Monoclinic Ag2AlInO4 from first principles

Ag2AlInO4 was built from AgAlO2 (R-3m) by making a 1 + 1 superlattice of Al and Sc (11-20) planes, then replacing Sc by In.

How was it computed?
HSE06: hybrid DFT (our DFT code), gave the structure
r2SCAN: meta-GGA DFT (our DFT code), relaxed for itself
SevenNet-0: machine-learned potential, relaxed for itself

Computing times, on virtual CPUs of a shared AMD EPYC server
Method | k-points | One run
HSE06 (our DFT code) | 8×5×4 | 78 s on 2 CPUs
r2SCAN (our DFT code) | 8×5×4 | 44 s on 1 CPU
SCAN (VASP) | 8×5×4 | not given
TASK (VASP) | 8×5×4 | not given
revM11 (VASP) | 5×3×2 | not given
SevenNet-0 | n/a | under 1 s on 1 CPU
One run is the wall time to compute the 8-atom cell from scratch, at fixed geometry with those k-points, plus any analysis of its bands, orbitals and charges, which differs between methods.

Where are the atoms?
{"space_group": "P2/m (No. 10)", "abc_angstrom": [5.4, 3.08, 6.453], "angles": [90, 106.74, 90], "sites": [["O", "2m", 0.0865, 0, 0.3382], ["O", "2n", 0.6446, 0.5, 0.3366], ["In", "1g", 0.5, 0, 0.5], ["Al", "1f", 0, 0.5, 0.5], ["Ag", "1a", 0, 0, 0], ["Ag", "1e", 0.5, 0.5, 0]]}

What does the calculation predict?
Property | Method and value
Band gap (eV) | HSE06 gives 2.13, r2SCAN gives 1.23
Formation energy (eV/atom) | HSE06 gives −1.492, r2SCAN gives −1.657, SevenNet-0 gives −1.476
Volume per atom (Å³) | HSE06 gives 12.85, r2SCAN gives 12.81, SevenNet-0 gives 13.37
Bulk modulus (GPa) | SevenNet-0 gives 123
Harmonic-mean electron mass (m_e) | r2SCAN gives 0.395
Harmonic-mean hole mass (m_e) | r2SCAN gives 0.76

In HSE06 the gap is indirect. revM11 typically makes a semiconductor's gap 4.3 eV too wide. The hybrid revM11 in the program VASP disagrees on the band gap, giving 8.00 eV.

What is known of its stability?
At 0 K, PBEsol in our DFT code finds no imaginary vibration at the zone centre.